Relaxed structures: In2AlP3

One point defect at a time was put into In2AlP3: P-on-Al antisite; In-on-Al antisite. The perfect cell has 24 atoms. Its lattice was held, and the atoms relaxed.

A neutral P-on-Al antisite in In2AlP3 (C2221), 24-atom cell, relaxed in r2SCAN:
24
Lattice="5.7653 0 5.7548 -5.7653 0 5.7548 2.8826 -8.6178 0" pbc="T T T"
In 2.888 -4.335 1.44
Al -0.007 -1.395 1.432
P 1.552 -8.615 2.846
P 1.376 -2.786 2.782
P 4.259 -5.853 2.978
P 2.885 -7.237 4.306
In 0.008 -4.281 4.321
In -2.886 -1.409 4.313
In 2.877 -1.399 4.32
P 1.516 -5.87 5.65
P 7.279 -5.818 5.655
P 4.201 -8.587 5.779
P -4.466 -0.009 5.757
P -1.366 -2.778 5.855
P 4.38 -2.8 5.85
In -0.004 -7.217 7.193
In 5.769 -7.177 7.197
In 2.883 -4.353 7.195
Al -0.001 -1.373 7.199
P 1.374 -2.789 8.518
P 1.578 -8.614 8.639
P 4.258 -5.825 8.745
Al 2.883 -7.231 10.079
In 0.002 -4.28 10.065

A neutral P-on-Al antisite in In2AlP3 (C2221), 24-atom cell, relaxed in PBEsol:
24
Lattice="5.7386 0 5.7349 -5.7386 0 5.7349 2.8693 -8.5916 0" pbc="T T T"
In 2.877 -4.325 1.438
Al -0.008 -1.389 1.433
P 1.373 -2.781 2.776
P 1.55 -8.575 2.852
P 4.237 -5.84 2.974
P 2.873 -7.216 4.287
In 0.013 -4.273 4.306
In -2.869 -1.408 4.298
In 2.858 -1.391 4.306
P 1.515 -5.866 5.623
P 7.242 -5.795 5.638
P 4.174 -8.544 5.746
P -4.441 -0.012 5.738
P -1.357 -2.778 5.833
P 4.351 -2.789 5.831
In -0.005 -7.195 7.169
In 5.743 -7.154 7.173
In 2.868 -4.348 7.165
Al 0 -1.366 7.17
P 1.373 -2.782 8.485
P 1.565 -8.588 8.61
P 4.24 -5.806 8.712
Al 2.869 -7.209 10.046
In -0.001 -4.261 10.03

A neutral In-on-Al antisite in In2AlP3 (C2221), 24-atom cell, relaxed in r2SCAN:
24
Lattice="5.7653 0 5.7548 -5.7653 0 5.7548 2.8826 -8.6178 0" pbc="T T T"
Al 0.002 -1.416 1.409
P 1.378 -2.786 2.772
P -1.374 -0.088 2.796
P 4.321 -5.746 2.9
In 2.881 -7.241 4.316
In -0.03 -4.234 4.313
In -2.915 -1.402 4.318
In 2.915 -1.448 4.314
P 7.277 -5.838 5.659
P 1.433 -5.734 5.721
P -1.585 -8.608 5.761
P 4.407 -2.831 5.846
P -1.395 -2.746 5.846
P 1.382 -0.095 5.828
In 0.001 -7.208 7.193
In 5.765 -7.199 7.194
In -2.887 -4.314 7.162
In 2.886 -4.321 7.224
Al -0.002 -1.408 7.223
P 1.578 -8.615 8.635
P 1.374 -2.792 8.556
P 4.264 -5.827 8.739
Al 2.884 -7.229 10.072
In 0.03 -4.288 10.074

A neutral In-on-Al antisite in In2AlP3 (C2221), 24-atom cell, relaxed in PBEsol:
24
Lattice="5.7386 0 5.7349 -5.7386 0 5.7349 2.8693 -8.5916 0" pbc="T T T"
Al 0.004 -1.412 1.405
P 1.376 -2.78 2.766
P -1.371 -0.086 2.789
P 4.301 -5.729 2.89
In 2.868 -7.219 4.302
In -0.029 -4.22 4.298
In -2.903 -1.398 4.303
In 2.903 -1.444 4.299
P 7.24 -5.818 5.642
P -1.573 -8.581 5.741
P 1.426 -5.717 5.701
P 4.384 -2.825 5.824
P -1.392 -2.742 5.823
P 1.379 -0.093 5.805
In -2.873 -4.302 7.138
In 0.001 -7.184 7.168
In 5.738 -7.176 7.17
In 2.873 -4.31 7.199
Al -0.003 -1.404 7.197
P 1.37 -2.786 8.528
P 1.566 -8.588 8.604
P 4.248 -5.806 8.706
Al 2.871 -7.206 10.036
In 0.029 -4.274 10.039
